Relaxed structures: Na3GdBr6

One point defect at a time was put into Na3GdBr6: Na vacancy (site 1 of 3); Na vacancy (site 2 of 3); Na vacancy (site 3 of 3). The perfect cell has 30 atoms. Its lattice was held, and the atoms relaxed.

Na3GdBr6 (R3), spin-polarized, relaxed in PBE (VASP):
{"group": "R3", "cell": {"a": 7.462, "c": 20.195}, "sites": [["Br", "9b", 0.0311, 0.3371, 0.077], ["Br", "9b", 0.036, 0.6699, 0.5804], ["Gd", "3a", 0, 0, 0.0023], ["Na", "3a", 0, 0, 0.3133], ["Na", "3a", 0, 0, 0.5105], ["Na", "3a", 0, 0, 0.8067]]}

A neutral Na vacancy (site 1 of 3) in Na3GdBr6 (R3), 30-atom cell, spin-polarized, relaxed in PBE (VASP):
29
Lattice="-3.7308 6.4619 0 3.7308 6.4619 0 0 0 -20.1951" pbc="T T T"
Gd 0 0 -20.157
Br -1.03 2.178 -18.657
Br 2.36 4.481 -18.657
Br -1.33 6.265 -18.657
Na 0 8.616 -17.367
Na 0 4.308 -16.675
Br 1.02 6.674 -15.204
Br -2.191 8.703 -15.204
Br 1.171 10.47 -15.204
Gd 0 8.616 -13.365
Br -1.293 6.628 -11.853
Br 2.368 8.49 -11.853
Br -1.075 10.729 -11.853
Na 0 4.308 -10.588
Na 0 0 -10.058
Br 1.061 2.334 -8.443
Br -2.24 4.376 -8.443
Br 1.179 6.213 -8.443
Na 0 8.616 -7.158
Gd 0 4.308 -6.675
Br -1.02 6.491 -5.169
Br 2.35 8.795 -5.169
Br -1.33 10.561 -5.169
Na 0 0 -3.922
Na 0 8.616 -3.161
Br 1.501 6.483 -1.75
Br -2.597 8.382 -1.75
Br 1.097 10.982 -1.75
Na 0 4.308 -0.427

A neutral Na vacancy (site 2 of 3) in Na3GdBr6 (R3), 30-atom cell, spin-polarized, relaxed in PBE (VASP):
29
Lattice="-3.7308 6.4619 0 3.7308 6.4619 0 0 0 -20.1951" pbc="T T T"
Gd 0 0 -20.148
Br -1.021 2.182 -18.647
Br 2.352 4.487 -18.647
Br -1.331 6.255 -18.647
Na 0 8.616 -17.413
Na 0 4.308 -16.563
Br 1.182 6.706 -15.28
Br -2.245 8.547 -15.28
Br 1.063 10.594 -15.28
Na 0 0 -13.688
Gd 0 8.616 -13.481
Br -1.263 6.606 -11.989
Br 2.372 8.527 -11.989
Br -1.109 10.714 -11.989
Na 0 4.308 -10.602
Br 1.053 2.371 -8.427
Br -2.204 4.365 -8.427
Br 1.151 6.188 -8.427
Na 0 8.616 -7.132
Gd 0 4.308 -6.639
Br -1.03 6.502 -5.141
Br 2.346 8.781 -5.141
Br -1.316 10.565 -5.141
Na 0 0 -3.901
Na 0 8.616 -3.13
Br 1.499 6.476 -1.74
Br -2.603 8.387 -1.74
Br 1.103 10.984 -1.74
Na 0 4.308 -0.395

A neutral Na vacancy (site 3 of 3) in Na3GdBr6 (R3), 30-atom cell, spin-polarized, relaxed in PBE (VASP):
29
Lattice="-3.7308 6.4619 0 3.7308 6.4619 0 0 0 -20.1951" pbc="T T T"
Gd 0 0 -20.182
Br -1.019 2.16 -18.601
Br 2.37 4.5 -18.601
Br -1.351 6.264 -18.601
Na 0 8.616 -17.396
Na 0 4.308 -16.62
Br 1.096 6.671 -15.213
Br -2.232 8.639 -15.213
Br 1.136 10.537 -15.213
Na 0 0 -13.888
Gd 0 8.616 -13.433
Br -1.374 6.635 -11.932
Br 2.403 8.416 -11.932
Br -1.029 10.797 -11.932
Na 0 4.308 -10.667
Na 0 0 -9.894
Br 1.104 2.368 -8.526
Br -2.232 4.321 -8.526
Br 1.128 6.234 -8.526
Na 0 8.616 -7.166
Gd 0 4.308 -6.72
Br -0.911 6.476 -5.178
Br 2.309 8.897 -5.178
Br -1.398 10.475 -5.178
Na 0 8.616 -3.159
Br 1.445 6.505 -1.645
Br -2.551 8.42 -1.645
Br 1.105 10.923 -1.645
Na 0 4.308 -0.337
